Relaxed structures: HfZrCO

In HfZrCO, one O atom in 7 was replaced by N or F. All runs used one cell of 28 atoms, in which the atoms and the lattice relaxed.

N substituting for O in HfZrCO (R3m), 1 in 7, relaxed in PBEsol:
{"group": "R3", "cell": {"a": 8.571, "c": 16.034}, "sites": [["C", "3a", 0, 0, 0.7524], ["C", "9b", 0.0472, 0.2384, 0.4194], ["C", "9b", 0.1423, 0.7143, 0.752], ["Hf", "3a", 0, 0, 0.4928], ["Hf", "9b", 0.0483, 0.2334, 0.1628], ["Hf", "9b", 0.143, 0.7147, 0.4933], ["N", "3a", 0, 0, 0.248], ["O", "9b", 0.0452, 0.2338, 0.9143], ["O", "9b", 0.1445, 0.7118, 0.2477], ["Zr", "3a", 0, 0, 0.0071], ["Zr", "9b", 0.0476, 0.2383, 0.6733], ["Zr", "9b", 0.1479, 0.7154, 0.004]]}

F substituting for O in HfZrCO (R3m), 1 in 7, relaxed in PBEsol:
{"group": "R3", "cell": {"a": 8.608, "c": 16.082}, "sites": [["C", "3a", 0, 0, 0.7526], ["C", "9b", 0.0493, 0.2376, 0.4179], ["C", "9b", 0.1449, 0.7153, 0.754], ["F", "3a", 0, 0, 0.2486], ["Hf", "3a", 0, 0, 0.4931], ["Hf", "9b", 0.0482, 0.2478, 0.1581], ["Hf", "9b", 0.1425, 0.7129, 0.494], ["O", "9b", 0.0482, 0.2404, 0.9142], ["O", "9b", 0.1427, 0.7154, 0.2471], ["Zr", "3a", 0, 0, 0.0068], ["Zr", "9b", 0.0473, 0.2374, 0.6727], ["Zr", "9b", 0.1342, 0.7145, 0.0084]]}
